Relaxed structures: La6GeTe3S2

A uniaxial stress strained La6GeTe3S2 along [010]. Positive strain is tensile. Indices refer to the conventional cell of the ordered crystal (C2/m). On the hexagonal axes of the simpler crystal in which S and Ge aren't told apart, [010] is of the type <11-20>. The atoms and the rest of the lattice relaxed, so that the only stress is the imposed one.

La6GeTe3S2 (C2/m), relaxed in r2SCAN:
{"group": "C2/m", "cell": {"a": 7.571, "b": 13.108, "c": 7.854, "beta": 108.71}, "sites": [["Ge", "2a", 0, 0, 0], ["La", "4i", 0.2375, 0.5, 0.2169], ["La", "8j", 0.2398, 0.1673, 0.218], ["S", "4g", 0, 0.333, 0], ["Te", "2d", 0, 0.5, 0.5], ["Te", "4h", 0, 0.1657, 0.5]]}

La6GeTe3S2 (C2/m), relaxed in PBEsol:
{"group": "C2/m", "cell": {"a": 7.439, "b": 12.878, "c": 7.75, "beta": 108.63}, "sites": [["Ge", "2a", 0, 0, 0], ["La", "4i", 0.2348, 0.5, 0.2173], ["La", "8j", 0.2417, 0.1687, 0.2196], ["S", "4g", 0, 0.3328, 0], ["Te", "2d", 0, 0.5, 0.5], ["Te", "4h", 0, 0.1644, 0.5]]}

La6GeTe3S2 (C2/m), relaxed in HSE06:
{"group": "C2/m", "cell": {"a": 7.524, "b": 13.028, "c": 7.837, "beta": 108.62}, "sites": [["Ge", "2a", 0, 0, 0], ["La", "4i", 0.2368, 0.5, 0.2161], ["La", "8j", 0.2398, 0.1675, 0.2177], ["S", "4g", 0, 0.3329, 0], ["Te", "2d", 0, 0.5, 0.5], ["Te", "4h", 0, 0.1653, 0.5]]}

La6GeTe3S2 (C2/m), -1.2% uniaxial strain along [010], relaxed in r2SCAN:
{"group": "C2/m", "cell": {"a": 7.592, "b": 12.952, "c": 7.873, "beta": 108.36}, "sites": [["Ge", "2a", 0, 0, 0], ["La", "4i", 0.2373, 0.5, 0.2168], ["La", "8j", 0.2395, 0.1676, 0.218], ["S", "4g", 0, 0.3332, 0], ["Te", "2d", 0, 0.5, 0.5], ["Te", "4h", 0, 0.1657, 0.5]]}

La6GeTe3S2 (C2/m), -1.2% uniaxial strain along [010], relaxed in PBEsol:
{"group": "C2/m", "cell": {"a": 7.461, "b": 12.723, "c": 7.769, "beta": 108.23}, "sites": [["Ge", "2a", 0, 0, 0], ["La", "4i", 0.2345, 0.5, 0.2172], ["La", "8j", 0.2415, 0.1689, 0.2196], ["S", "4g", 0, 0.3329, 0], ["Te", "2d", 0, 0.5, 0.5], ["Te", "4h", 0, 0.1643, 0.5]]}

La6GeTe3S2 (C2/m), -1.2% uniaxial strain along [010], relaxed in HSE06:
{"group": "C2/m", "cell": {"a": 7.544, "b": 12.873, "c": 7.855, "beta": 108.28}, "sites": [["Ge", "2a", 0, 0, 0], ["La", "4i", 0.2365, 0.5, 0.2159], ["La", "8j", 0.2395, 0.1678, 0.2177], ["S", "4g", 0, 0.3331, 0], ["Te", "2d", 0, 0.5, 0.5], ["Te", "4h", 0, 0.1652, 0.5]]}

La6GeTe3S2 (C2/m), +1.2% uniaxial strain along [010], relaxed in r2SCAN:
{"group": "C2/m", "cell": {"a": 7.55, "b": 13.266, "c": 7.834, "beta": 109.05}, "sites": [["Ge", "2a", 0, 0, 0], ["La", "4i", 0.2377, 0.5, 0.2171], ["La", "8j", 0.2401, 0.167, 0.2181], ["S", "4g", 0, 0.3328, 0], ["Te", "2d", 0, 0.5, 0.5], ["Te", "4h", 0, 0.1658, 0.5]]}

La6GeTe3S2 (C2/m), +1.2% uniaxial strain along [010], relaxed in PBEsol:
{"group": "C2/m", "cell": {"a": 7.417, "b": 13.033, "c": 7.73, "beta": 109.01}, "sites": [["Ge", "2a", 0, 0, 0], ["La", "4i", 0.235, 0.5, 0.2175], ["La", "8j", 0.242, 0.1685, 0.2197], ["S", "4g", 0, 0.3327, 0], ["Te", "2d", 0, 0.5, 0.5], ["Te", "4h", 0, 0.1645, 0.5]]}

La6GeTe3S2 (C2/m), +1.2% uniaxial strain along [010], relaxed in HSE06:
{"group": "C2/m", "cell": {"a": 7.503, "b": 13.186, "c": 7.818, "beta": 108.96}, "sites": [["Ge", "2a", 0, 0, 0], ["La", "4i", 0.237, 0.5, 0.2163], ["La", "8j", 0.2401, 0.1672, 0.2177], ["S", "4g", 0, 0.3327, 0], ["Te", "2d", 0, 0.5, 0.5], ["Te", "4h", 0, 0.1654, 0.5]]}

La6GeTe3S2 (C2/m), +2.4% uniaxial strain along [010], relaxed in r2SCAN:
{"group": "C2/m", "cell": {"a": 7.529, "b": 13.423, "c": 7.814, "beta": 109.39}, "sites": [["Ge", "2a", 0, 0, 0], ["La", "4i", 0.238, 0.5, 0.2173], ["La", "8j", 0.2405, 0.1666, 0.2182], ["S", "4g", 0, 0.3326, 0], ["Te", "2d", 0, 0.5, 0.5], ["Te", "4h", 0, 0.1658, 0.5]]}

La6GeTe3S2 (C2/m), +2.4% uniaxial strain along [010], relaxed in PBEsol:
{"group": "C2/m", "cell": {"a": 7.396, "b": 13.187, "c": 7.709, "beta": 109.39}, "sites": [["Ge", "2a", 0, 0, 0], ["La", "4i", 0.2353, 0.5, 0.2178], ["La", "8j", 0.2422, 0.1682, 0.2198], ["S", "4g", 0, 0.3326, 0], ["Te", "2d", 0, 0.5, 0.5], ["Te", "4h", 0, 0.1646, 0.5]]}

La6GeTe3S2 (C2/m), +2.4% uniaxial strain along [010], relaxed in HSE06:
{"group": "C2/m", "cell": {"a": 7.482, "b": 13.342, "c": 7.799, "beta": 109.29}, "sites": [["Ge", "2a", 0, 0, 0], ["La", "4i", 0.2373, 0.5, 0.2166], ["La", "8j", 0.2404, 0.1668, 0.2178], ["S", "4g", 0, 0.3325, 0], ["Te", "2d", 0, 0.5, 0.5], ["Te", "4h", 0, 0.1655, 0.5]]}

La6GeTe3S2 (C2/m), +2.4% uniaxial strain along [010], other dimensions held, relaxed in r2SCAN:
{"group": "C2/m", "cell": {"a": 7.571, "b": 13.423, "c": 7.854, "beta": 108.71}, "sites": [["Ge", "2a", 0, 0, 0], ["La", "4i", 0.2378, 0.5, 0.2172], ["La", "8j", 0.2396, 0.1665, 0.2175], ["S", "4g", 0, 0.3328, 0], ["Te", "2d", 0, 0.5, 0.5], ["Te", "4h", 0, 0.1661, 0.5]]}

La6GeTe3S2 (C2/m), +2.4% uniaxial strain along [010], other dimensions held, relaxed in PBEsol:
{"group": "C2/m", "cell": {"a": 7.439, "b": 13.187, "c": 7.75, "beta": 108.63}, "sites": [["Ge", "2a", 0, 0, 0], ["La", "4i", 0.2351, 0.5, 0.2176], ["La", "8j", 0.2413, 0.1681, 0.219], ["S", "4g", 0, 0.3327, 0], ["Te", "2d", 0, 0.5, 0.5], ["Te", "4h", 0, 0.1648, 0.5]]}

La6GeTe3S2 (C2/m), +2.4% uniaxial strain along [010], other dimensions held, relaxed in HSE06:
{"group": "C2/m", "cell": {"a": 7.525, "b": 13.342, "c": 7.834, "beta": 108.63}, "sites": [["Ge", "2a", 0, 0, 0], ["La", "4i", 0.237, 0.5, 0.2164], ["La", "8j", 0.2394, 0.1667, 0.2171], ["S", "4g", 0, 0.3327, 0], ["Te", "2d", 0, 0.5, 0.5], ["Te", "4h", 0, 0.1657, 0.5]]}
